Computed properties of Li2MnCoAs2 (P-4m2)

The starting structure is that of NaFeAs (P4/nmm), with Fe replaced by equal parts of Mn and Co and Na replaced by Li in one ordered arrangement.

PBE: plane-wave DFT (VASP), gave the structure
PET-OMat-S: machine-learned potential, relaxed for itself

Computing times, on virtual CPUs of a shared server
Method | k-points | One run
PBE (VASP) | 10×10×6 | 3 min on 2 CPUs
PET-OMat-S | n/a | under 1 s on 1 CPU
One run is the wall time to compute the 6-atom cell from scratch, at fixed geometry with those k-points, plus any analysis of its bands, orbitals and charges, which differs between methods.

The formation energy's elemental references include antiferromagnetic fcc Mn. Bulk Li2MnCoAs2 was computed with parallel spins. At its relaxed geometry under PBE, the lower of two antiparallel starts ends within 15 meV per magnetic atom, so the true order is left open.

data_Li2MnCoAs2
_symmetry_space_group_name_H-M 'P-4m2'
_symmetry_Int_Tables_number 115
_cell_length_a 3.808
_cell_length_b 3.808
_cell_length_c 6.227
_cell_angle_alpha 90
_cell_angle_beta 90
_cell_angle_gamma 90
loop_
_atom_site_label
_atom_site_fract_x
_atom_site_fract_y
_atom_site_fract_z
Li1 0 0.5 0.335
Mn1 0 0 0
Co1 0.5 0.5 0
As1 0.5 0 0.2334

At 0 K, PET-OMat-S finds no imaginary vibration in a supercell of 48 atoms.

Property | Method and value
Formation energy (eV/atom) | PET-OMat-S gives −0.504
Volume per atom (Å³) | PET-OMat-S gives 14.78
Bulk modulus (GPa) | PET-OMat-S gives 61